Crystal record: Y6Cr2InN3 (C2/m)

This crystal was modelled from Y2InN (R-3m) by replacing 66.7% of the In by Cr in an ordered pattern.

Method
The geometry is from PBEsol (420 eV cutoff) under symmetry constraints. Values from the hybrid HSE06, the machine-learned potential MACE-MPA-0 and r2SCAN follow a separate relaxation.

Computing times, on virtual CPUs of a shared AMD EPYC server
Method | k-points | One run
PBEsol | 6×6×4 | 2.1 min on 1 CPU
r2SCAN | 6×6×4 | 2 min on 2 CPUs
HSE06 | 6×6×4 | 3.4 min on 12 CPUs
MACE-MPA-0 | n/a | under 1 s on 1 CPU
PBEsol+DMFT (w2dynamics) | 6×6×4 | not given
One run is the wall time to compute the 12-atom cell from scratch, at fixed geometry with those k-points, plus any analysis of its bands, orbitals and charges, which differs between methods. DMFT's k-points and times are for primitive cells, which can have fewer atoms, and one run covers its bands and all the iterations of its loop.

HSE06 tends to make a metal's bands too wide and its moments too large, so a GGA is often nearer to measurement. The density of states is a broadened average over interpolated bands, and can be 20% or more from the value at the Fermi level itself. Bulk Y6Cr2InN3 was computed with parallel spins. At its relaxed geometry under PBEsol, the lower of two antiparallel starts ends about 125 meV per magnetic atom lower, so the moment, gap and stability given are not the ground state's.

Structure
Monoclinic, C2/m (No. 12), with a = 5.930 Å, b = 10.263 Å, c = 8.018 Å, β = 104.2°
N 2c (0, 0, 1/2), 4h (0, 0.3353, 1/2)
Y 8j (0.276, 0.3330, 0.326), 4i (0.275, 0, 0.326)
Cr 4g (0, 0.1679, 0)
In 2b (0, 1/2, 0)

Properties
Property | PBEsol | HSE06 | MACE-MPA-0 | r2SCAN
Formation energy (eV/atom) | −0.676 | −0.844 | −0.647 | −0.862
Spin moment per atom (μB) | 0.68 | 0.68 | n/a | 0.62
Volume per atom (Å³) | 19.71 | 20.75 | 20.34 | 20.64
Bulk modulus (GPa) | 76 | n/a | 66 | n/a
Density of states within 0.4 eV of E_F (states/eV per atom) | 0.68 | 0.46 | n/a | 0.53
Shear modulus (GPa) | 44 | n/a | 31 | n/a
Debye temperature from elasticity (K) | 345 | n/a | 292 | n/a

It has no band gap in PBEsol. It has none in HSE06 either. Dynamical mean-field theory (PBEsol+DMFT in w2dynamics; U = 5.7 eV and J = 0.7 eV on Cr d; a static U of 6 eV on N p) describes the paramagnet at 600 K. Such results depend on U and J, and some true Mott insulators stay metals. The paramagnet is a metal whose carriers scatter off the localised d electrons of Cr, so no mass enhancement is given. It has unscreened d moments of up to 4.6 μB.

Stability
At 0 K, PBEsol finds no imaginary vibration at the zone centre. Its PBEsol energy of mixing from Y2InN and Y2CrN in the R-3m structure is −9 meV/atom.